Relaxed structures: Sc4Ga3Ge

In Sc4Ga3Ge, every Ga atom was replaced by Al, In or Sn. Each began in the structure of Sc4Ga3Ge, and the atoms and the lattice relaxed within its symmetry.

Sc4Ga3Ge (Pmm2), relaxed in PBEsol (GPAW):
{"group": "Pmm2", "cell": {"a": 3.799, "b": 4.013, "c": 10.12}, "sites": [["Ga", "1a", 0, 0, 0.7221], ["Ga", "1b", 0, 0.5, 0.222], ["Ga", "1c", 0.5, 0, 0.5541], ["Ge", "1d", 0.5, 0.5, 0.0529], ["Sc", "1a", 0, 0, 0.9993], ["Sc", "1b", 0, 0.5, 0.499], ["Sc", "1c", 0.5, 0, 0.2746], ["Sc", "1d", 0.5, 0.5, 0.7771]]}

Sc4Al3Ge (Pmm2), relaxed in PBEsol (GPAW):
{"group": "Pmm2", "cell": {"a": 3.749, "b": 4.037, "c": 10.493}, "sites": [["Al", "1a", 0, 0, 0.2827], ["Al", "1b", 0, 0.5, 0.4386], ["Al", "1c", 0.5, 0, 0.7875], ["Ge", "1d", 0.5, 0.5, 0.9419], ["Sc", "1a", 0, 0, 0.0057], ["Sc", "1b", 0, 0.5, 0.7208], ["Sc", "1c", 0.5, 0, 0.5132], ["Sc", "1d", 0.5, 0.5, 0.2085]]}

Sc4In3Ge (Pmm2), relaxed in PBEsol (GPAW):
{"group": "Pmm2", "cell": {"a": 4.025, "b": 4.158, "c": 10.578}, "sites": [["Ge", "1d", 0.5, 0.5, 0.0472], ["In", "1a", 0, 0, 0.7309], ["In", "1b", 0, 0.5, 0.2234], ["In", "1c", 0.5, 0, 0.5442], ["Sc", "1a", 0, 0, 0.0046], ["Sc", "1b", 0, 0.5, 0.5004], ["Sc", "1c", 0.5, 0, 0.2651], ["Sc", "1d", 0.5, 0.5, 0.7852]]}

Sc4Sn3Ge (Pmm2), relaxed in PBEsol (GPAW):
{"group": "Pmm2", "cell": {"a": 4.001, "b": 4.153, "c": 10.538}, "sites": [["Ge", "1d", 0.5, 0.5, 0.0408], ["Sc", "1a", 0, 0, 0.0083], ["Sc", "1b", 0, 0.5, 0.5056], ["Sc", "1c", 0.5, 0, 0.2626], ["Sc", "1d", 0.5, 0.5, 0.7798], ["Sn", "1a", 0, 0, 0.7373], ["Sn", "1b", 0, 0.5, 0.2291], ["Sn", "1c", 0.5, 0, 0.5375]]}

Sc4Sn3Ge (Pmm2), held on the lattice of Sc4Ga3Ge, relaxed in r2SCAN (VASP):
{"group": "Pmm2", "cell": {"a": 3.824, "b": 4.066, "c": 10.153}, "sites": [["Ge", "1d", 0.5, 0.5, 0.0406], ["Sc", "1a", 0, 0, 0.0083], ["Sc", "1b", 0, 0.5, 0.5053], ["Sc", "1c", 0.5, 0, 0.263], ["Sc", "1d", 0.5, 0.5, 0.7797], ["Sn", "1a", 0, 0, 0.7381], ["Sn", "1b", 0, 0.5, 0.2299], ["Sn", "1c", 0.5, 0, 0.5362]]}

Sc4Sn3Ge (Pmm2), held on the lattice of Sc4Ga3Ge, relaxed in PBEsol (GPAW):
{"group": "Pmm2", "cell": {"a": 3.799, "b": 4.013, "c": 10.12}, "sites": [["Ge", "1d", 0.5, 0.5, 0.0405], ["Sc", "1a", 0, 0, 0.008], ["Sc", "1b", 0, 0.5, 0.5048], ["Sc", "1c", 0.5, 0, 0.2636], ["Sc", "1d", 0.5, 0.5, 0.7799], ["Sn", "1a", 0, 0, 0.7379], ["Sn", "1b", 0, 0.5, 0.2301], ["Sn", "1c", 0.5, 0, 0.5363]]}
